Relaxed structures: Cr

In pure Cr, one Cr atom in 32 was replaced by V, Co or Sb. All runs used one cell of 32 atoms, in which the atoms and the lattice relaxed.

Cr (Im-3m), relaxed in AM05 (VASP):
{"group": "Im-3m", "cell": {"a": 2.801}, "sites": [["Cr", "2a", 0, 0, 0]]}

Cr (Im-3m), relaxed in MS-B86bl (VASP):
{"group": "Im-3m", "cell": {"a": 2.819}, "sites": [["Cr", "2a", 0, 0, 0]]}

Cr (Im-3m), relaxed in HISS (our DFT code):
{"group": "Im-3m", "cell": {"a": 2.8}, "sites": [["Cr", "2a", 0, 0, 0]]}

V substituting for Cr in Cr (Im-3m), 1 in 32, relaxed in r2SCAN (our DFT code):
{"group": "Fm-3m", "cell": {"a": 11.333}, "sites": [["Cr", "4b", 0, 0, 0.5], ["Cr", "8c", 0.25, 0.25, 0.25], ["Cr", "24d", 0, 0.25, 0.25], ["Cr", "24e", 0, 0, 0.2507], ["Cr", "32f", 0.1247, 0.1247, 0.3753], ["Cr", "32f", 0.1259, 0.1259, 0.1259], ["V", "4a", 0, 0, 0]]}

V substituting for Cr in Cr (Im-3m), 1 in 32, relaxed in PBEsol (our DFT code):
{"group": "Fm-3m", "cell": {"a": 11.274}, "sites": [["Cr", "4b", 0, 0, 0.5], ["Cr", "8c", 0.25, 0.25, 0.25], ["Cr", "24d", 0, 0.25, 0.25], ["Cr", "24e", 0, 0, 0.2507], ["Cr", "32f", 0.1247, 0.1247, 0.3753], ["Cr", "32f", 0.1258, 0.1258, 0.1258], ["V", "4a", 0, 0, 0]]}

V substituting for Cr in Cr (Im-3m), 1 in 32, relaxed in r2SCAN+rVV10 (our DFT code):
{"group": "Fm-3m", "cell": {"a": 11.307}, "sites": [["Cr", "4b", 0, 0, 0.5], ["Cr", "8c", 0.25, 0.25, 0.25], ["Cr", "24d", 0, 0.25, 0.25], ["Cr", "24e", 0, 0, 0.2507], ["Cr", "32f", 0.1247, 0.1247, 0.3753], ["Cr", "32f", 0.1259, 0.1259, 0.1259], ["V", "4a", 0, 0, 0]]}

Co substituting for Cr in Cr (Im-3m), 1 in 32, spin-polarized, relaxed in r2SCAN (our DFT code) (doubtful):
{"group": "Fm-3m", "cell": {"a": 11.822}, "sites": [["Co", "4a", 0, 0, 0], ["Cr", "4b", 0, 0, 0.5], ["Cr", "8c", 0.25, 0.25, 0.25], ["Cr", "24d", 0, 0.25, 0.25], ["Cr", "24e", 0, 0, 0.2485], ["Cr", "32f", 0.1247, 0.1247, 0.1247], ["Cr", "32f", 0.1249, 0.1249, 0.3751]]}

Co substituting for Cr in Cr (Im-3m), 1 in 32, spin-polarized, relaxed in PBEsol (our DFT code):
{"group": "Fm-3m", "cell": {"a": 11.263}, "sites": [["Co", "4a", 0, 0, 0], ["Cr", "4b", 0, 0, 0.5], ["Cr", "8c", 0.25, 0.25, 0.25], ["Cr", "24d", 0, 0.25, 0.25], ["Cr", "24e", 0, 0, 0.2476], ["Cr", "32f", 0.1248, 0.1248, 0.3752], ["Cr", "32f", 0.126, 0.126, 0.126]]}

Co substituting for Cr in Cr (Im-3m), 1 in 32, spin-polarized, relaxed in r2SCAN+rVV10 (our DFT code) (doubtful):
{"group": "Fm-3m", "cell": {"a": 11.761}, "sites": [["Co", "4a", 0, 0, 0], ["Cr", "4b", 0, 0, 0.5], ["Cr", "8c", 0.25, 0.25, 0.25], ["Cr", "24d", 0, 0.25, 0.25], ["Cr", "24e", 0, 0, 0.2484], ["Cr", "32f", 0.1248, 0.1248, 0.1248], ["Cr", "32f", 0.1249, 0.1249, 0.3751]]}

Sb substituting for Cr in Cr (Im-3m), 1 in 32, relaxed in r2SCAN (our DFT code):
{"group": "Fm-3m", "cell": {"a": 11.403}, "sites": [["Cr", "4b", 0, 0, 0.5], ["Cr", "8c", 0.25, 0.25, 0.25], ["Cr", "24d", 0, 0.25, 0.25], ["Cr", "24e", 0, 0, 0.2523], ["Cr", "32f", 0.1236, 0.1236, 0.3764], ["Cr", "32f", 0.1305, 0.1305, 0.1305], ["Sb", "4a", 0, 0, 0]]}

Sb substituting for Cr in Cr (Im-3m), 1 in 32, relaxed in PBEsol (our DFT code):
{"group": "Fm-3m", "cell": {"a": 11.344}, "sites": [["Cr", "4b", 0, 0, 0.5], ["Cr", "8c", 0.25, 0.25, 0.25], ["Cr", "24d", 0, 0.25, 0.25], ["Cr", "24e", 0, 0, 0.2526], ["Cr", "32f", 0.1237, 0.1237, 0.3763], ["Cr", "32f", 0.1305, 0.1305, 0.1305], ["Sb", "4a", 0, 0, 0]]}

Sb substituting for Cr in Cr (Im-3m), 1 in 32, relaxed in AM05 (VASP):
{"group": "Fm-3m", "cell": {"a": 11.296}, "sites": [["Cr", "4b", 0, 0, 0.5], ["Cr", "8c", 0.25, 0.25, 0.25], ["Cr", "24d", 0, 0.25, 0.25], ["Cr", "24e", 0, 0, 0.253], ["Cr", "32f", 0.1236, 0.1236, 0.3764], ["Cr", "32f", 0.1307, 0.1307, 0.1307], ["Sb", "4a", 0, 0, 0]]}

Sb substituting for Cr in Cr (Im-3m), 1 in 32, relaxed in MS-B86bl (VASP):
{"group": "Fm-3m", "cell": {"a": 11.367}, "sites": [["Cr", "4b", 0, 0, 0.5], ["Cr", "8c", 0.25, 0.25, 0.25], ["Cr", "24d", 0, 0.25, 0.25], ["Cr", "24e", 0, 0, 0.2527], ["Cr", "32f", 0.1235, 0.1235, 0.3765], ["Cr", "32f", 0.1309, 0.1309, 0.1309], ["Sb", "4a", 0, 0, 0]]}

Sb substituting for Cr in Cr (Im-3m), 1 in 32, relaxed in r2SCAN+rVV10 (our DFT code):
{"group": "Fm-3m", "cell": {"a": 11.376}, "sites": [["Cr", "4b", 0, 0, 0.5], ["Cr", "8c", 0.25, 0.25, 0.25], ["Cr", "24d", 0, 0.25, 0.25], ["Cr", "24e", 0, 0, 0.2522], ["Cr", "32f", 0.1236, 0.1236, 0.3764], ["Cr", "32f", 0.1305, 0.1305, 0.1305], ["Sb", "4a", 0, 0, 0]]}

Sb substituting for Cr in Cr (Im-3m), 1 in 32, relaxed in HSE06 (our DFT code):
{"group": "Fm-3m", "cell": {"a": 11.332}, "sites": [["Cr", "4b", 0, 0, 0.5], ["Cr", "8c", 0.25, 0.25, 0.25], ["Cr", "24d", 0, 0.25, 0.25], ["Cr", "24e", 0, 0, 0.2524], ["Cr", "32f", 0.1234, 0.1234, 0.3766], ["Cr", "32f", 0.1307, 0.1307, 0.1307], ["Sb", "4a", 0, 0, 0]]}

Sb substituting for Cr in Cr (Im-3m), 1 in 32, relaxed in HISS (our DFT code):
{"group": "Fm-3m", "cell": {"a": 11.293}, "sites": [["Cr", "4b", 0, 0, 0.5], ["Cr", "8c", 0.25, 0.25, 0.25], ["Cr", "24d", 0, 0.25, 0.25], ["Cr", "24e", 0, 0, 0.2516], ["Cr", "32f", 0.1233, 0.1233, 0.3767], ["Cr", "32f", 0.1309, 0.1309, 0.1309], ["Sb", "4a", 0, 0, 0]]}
